Relaxed structures: AgInO2

In AgInO2, one In atom in 7 was replaced by Cr or Se. All runs used one cell of 28 atoms, in which the atoms and the lattice relaxed.

Cr substituting for In in AgInO2 (R-3m), 1 in 7, spin-polarized, relaxed in r2SCAN:
{"group": "R-3", "cell": {"a": 8.581, "c": 18.883}, "sites": [["Ag", "3b", 0, 0, 0.5], ["Ag", "18f", 0.0465, 0.8162, 0.1652], ["Cr", "3a", 0, 0, 0], ["In", "18f", 0.0514, 0.8094, 0.6668], ["O", "6c", 0, 0, 0.3902], ["O", "18f", 0.0436, 0.8233, 0.0548], ["O", "18f", 0.0505, 0.8108, 0.2758]]}

Cr substituting for In in AgInO2 (R-3m), 1 in 7, spin-polarized, relaxed in PBEsol:
{"group": "R-3", "cell": {"a": 8.571, "c": 18.748}, "sites": [["Ag", "3b", 0, 0, 0.5], ["Ag", "18f", 0.0456, 0.8174, 0.165], ["Cr", "3a", 0, 0, 0], ["In", "18f", 0.0516, 0.8094, 0.6668], ["O", "6c", 0, 0, 0.3907], ["O", "18f", 0.0429, 0.8253, 0.0549], ["O", "18f", 0.0507, 0.8109, 0.2753]]}

Se substituting for In in AgInO2 (R-3m), 1 in 7, relaxed in r2SCAN:
{"group": "R3", "cell": {"a": 8.714, "c": 19.129}, "sites": [["Ag", "3a", 0, 0, 0.4257], ["Ag", "9b", 0.0371, 0.8167, 0.0937], ["Ag", "9b", 0.1412, 0.4236, 0.4264], ["In", "9b", 0.0512, 0.8146, 0.5911], ["In", "9b", 0.1385, 0.4321, 0.9249], ["O", "3a", 0, 0, 0.3158], ["O", "3a", 0, 0, 0.5352], ["O", "9b", 0.0375, 0.7995, 0.205], ["O", "9b", 0.039, 0.8417, 0.9801], ["O", "9b", 0.1254, 0.4089, 0.5346], ["O", "9b", 0.1484, 0.428, 0.3169], ["Se", "3a", 0, 0, 0.9309]]}

Se substituting for In in AgInO2 (R-3m), 1 in 7, relaxed in PBEsol:
{"group": "R3", "cell": {"a": 8.686, "c": 18.964}, "sites": [["Ag", "3a", 0, 0, 0.4259], ["Ag", "9b", 0.0386, 0.8193, 0.0931], ["Ag", "9b", 0.1431, 0.4275, 0.4265], ["In", "9b", 0.0505, 0.8131, 0.5917], ["In", "9b", 0.1401, 0.4306, 0.9253], ["O", "3a", 0, 0, 0.3167], ["O", "3a", 0, 0, 0.5348], ["O", "9b", 0.0402, 0.8372, 0.9809], ["O", "9b", 0.041, 0.8026, 0.2036], ["O", "9b", 0.1338, 0.419, 0.535], ["O", "9b", 0.1466, 0.4277, 0.3173], ["Se", "3a", 0, 0, 0.9283]]}
